NbIrNi4 (F-43m)

The starting structure is a calculated one from the Alexandria database (agm001181767).

Method
r2SCAN: meta-GGA DFT (VASP), gave the structure
PET-OMat-S: machine-learned potential, relaxed for itself

Computing times, on virtual CPUs of a shared Intel Xeon server
Method | k-points | One run
r2SCAN (VASP) | 11×11×11 | not given
r2SCAN (GPAW) | 11×11×11 | 2.1 min on 8 CPUs
MS-B86bl (VASP) | 11×11×11 | not given
PET-OMat-S | n/a | under 1 s on 1 CPU
PBEsol+DMFT (w2dynamics) | 8×8×8 | not given
One run is the wall time to compute the 6-atom cell from scratch, at fixed geometry with those k-points, plus any analysis of its bands, orbitals and charges, which differs between methods. DMFT's k-points and times are for primitive cells, which can have fewer atoms, and one run covers its bands and all the iterations of its loop.

The properties listed below are for a state with no moment on Ni. The density of states is a broadened average over interpolated bands, and can be 20% or more from the value at the Fermi level itself.

Structure
The crystal is cubic (F-43m). Its primitive cell in JSON:
{"lattice_angstrom": [[0.0, 3.2999, 3.2999], [3.2999, 0.0, 3.2999], [3.2999, 3.2999, 0.0]], "species": ["Ni", "Ni", "Ni", "Ni", "Nb", "Ir"], "fractional": [[0.3755, 0.8734, 0.3755], [0.3755, 0.3755, 0.8734], [0.3755, 0.3755, 0.3755], [0.8734, 0.3755, 0.3755], [0.0, 0.0, 0.0], [0.75, 0.75, 0.75]]}

Properties
Property | r2SCAN | PET-OMat-S
Formation energy (eV/atom) | −0.276 | −0.255
Volume per atom (Å³) | 11.98 | 12.30
Bulk modulus (GPa) | n/a | 236
Density of states within 0.4 eV of E_F (states/eV per atom) | 1.05 | n/a

It has no band gap in r2SCAN, and the states at the Fermi level are mainly Ni d. Dynamical mean-field theory (PBEsol+DMFT in w2dynamics; U = 3 eV and J = 0.48 eV on Nb d; U = 8.5 eV and J = 0.93 eV on Ni d) describes the paramagnet at 600 K. Such results depend on U and J. The paramagnet is a Fermi liquid. It has a mass enhancement of 1.5 and no large unscreened d moment.

Stability
At 0 K, PET-OMat-S finds no imaginary vibration in a supercell of 48 atoms.